Crystal record: W4Ta3ReSn4 (Amm2)

W4Ta3ReSn4 was derived from WMoSn (I4/mmm) by replacing 25% of the Mo by Re in an ordered pattern, then replacing Mo by Ta.

How was it computed?
r2SCAN: meta-GGA DFT (our DFT code), gave the structure
HSE06: hybrid DFT (our DFT code), relaxed for itself
PBEsol: plane-wave DFT (our DFT code), relaxed for itself

Computing times, on virtual CPUs of a shared AMD EPYC server
Method | k-points | One run
r2SCAN (our DFT code) | 7×7×7 | 3.1 min on 1 CPU
r2SCAN (VASP) | 7×7×7 | not given
PBEsol (our DFT code) | 7×7×7 | 2.2 min on 1 CPU
r2SCAN+rVV10 (our DFT code) | 7×7×7 | 1.9 min on 1 CPU
HSE06 (our DFT code) | 7×7×7 | 1.8 min on 16 CPUs
One run is the wall time to compute the 12-atom cell from scratch, at fixed geometry with those k-points, plus any analysis of its bands, orbitals and charges, which differs between methods.

HSE06 tends to make a metal's bands too wide and its moments too large, so a GGA is often nearer to measurement. The density of states is a broadened average over interpolated bands, and can be 20% or more from the value at the Fermi level itself.

Where are the atoms?
The crystal is orthorhombic (Amm2). Its primitive cell in fractional coordinates:
a, b, c = 4.59, 4.593, 11.285 Å; α, β, γ = 101.74°, 90°, 90°
Re 0 0.3494 0.6987
Ta 0.5 0.856 0.7119
Ta 0.5 0.1469 0.2939
Ta 0 0.6467 0.2935
Sn 0 0.064 0.128
Sn 0.5 0.5642 0.1284
Sn 0.5 0.4337 0.8673
Sn 0 0.9336 0.8671
W 0 0.2148 0.4296
W 0.5 0.716 0.432
W 0.5 0.2874 0.5747
W 0 0.7874 0.5748

What is known of its stability?
At 0 K, the machine-learned potential PET-OMat-S finds no imaginary vibration in a supercell of 48 atoms. In r2SCAN it is unstable against its elements.

What does the calculation predict?
Formation energy (eV/atom): r2SCAN gives 0.071, HSE06 gives 0.053, PBEsol gives 0.039
Volume per atom (Å³): r2SCAN gives 19.41, HSE06 gives 19.27, PBEsol gives 19.10
Density of states within 0.4 eV of E_F (states/eV per atom): r2SCAN gives 0.50, HSE06 gives 0.41, PBEsol gives 0.56

It has no band gap in r2SCAN, and the states at the Fermi level are mainly Ta d and W d. It has none in HSE06 either.